Orthorhombic Sr4IrRuO8 from first principles

This crystal was derived from Sr2RuO4 (I4/mmm) by replacing 50% of the Ru by Ir in an ordered pattern.

How was it computed?
r2SCAN: meta-GGA DFT (our DFT code), gave the structure
PBEsol: plane-wave DFT (our DFT code), relaxed for itself
MACE-MPA-0: machine-learned potential, relaxed for itself

Computing times, on virtual CPUs of a shared AMD EPYC server
Method | k-points | One run
r2SCAN (our DFT code) | 6×6×6 | 2.9 min on 1 CPU
r2SCAN (VASP) | 6×6×6 | not given
PBEsol (our DFT code) | 6×6×6 | 1.9 min on 1 CPU
MS-B86bl (VASP) | 6×6×6 | not given
r2SCAN (our DFT code, second run) | 6×6×6 | 91 s on 1 CPU
HSE06 (our DFT code) | 6×6×6 | 92 s on 12 CPUs
HISS (our DFT code) | 6×6×6 | 89 s on 12 CPUs
MACE-MPA-0 | n/a | under 1 s on 1 CPU
One run is the wall time to compute the 14-atom cell from scratch, at fixed geometry with those k-points, plus any analysis of its bands, orbitals and charges, which differs between methods.

A machine-learned potential finds that this structure, once disturbed, distorts and gains at least 15 meV per atom. r2SCAN tends to overstate a metal's moments. r2SCAN often misses the gap of magnetic compounds like this one. The density of states is a broadened average over interpolated bands, and can be 20% or more from the value at the Fermi level itself. The spins were started parallel, and another order may lie lower.

Where are the atoms?
The crystal is orthorhombic (Cmmm). Its primitive cell in POSCAR format:
Sr4IrRuO8
1.0
-3.9045 3.9045 0
-3.903 -3.903 0
1.9515 1.9515 6.3327
O Sr Ir Ru
8 4 1 1
Direct
0.747 0.2522 0
0.253 0.7478 0
0.253 0.2522 0
0.747 0.7478 0
0 0.1634 0.3269
0.5 0.6609 0.3219
0.5 0.3391 0.6781
0 0.8366 0.6731
0 0.3539 0.7078
0.5 0.8542 0.7084
0.5 0.1458 0.2916
0 0.6461 0.2922
0 0 0
0.5 0.5 0

What does the calculation predict?
Property | Method and value
Formation energy (eV/atom) | r2SCAN gives −2.277, MACE-MPA-0 gives −2.153
Spin moment per atom (μB) | r2SCAN gives 0.22, PBEsol gives 0.12
Volume per atom (Å³) | r2SCAN gives 13.79, MACE-MPA-0 gives 14.16
Density of states within 0.4 eV of E_F (states/eV per atom) | r2SCAN gives 0.21, PBEsol gives 0.41

It has no band gap in r2SCAN, and the states at the Fermi level are mainly Ru d and O p.

What is known of its stability?
At 0 K, PBEsol finds it unstable, with imaginary vibration at the zone centre (down to 106i cm⁻¹).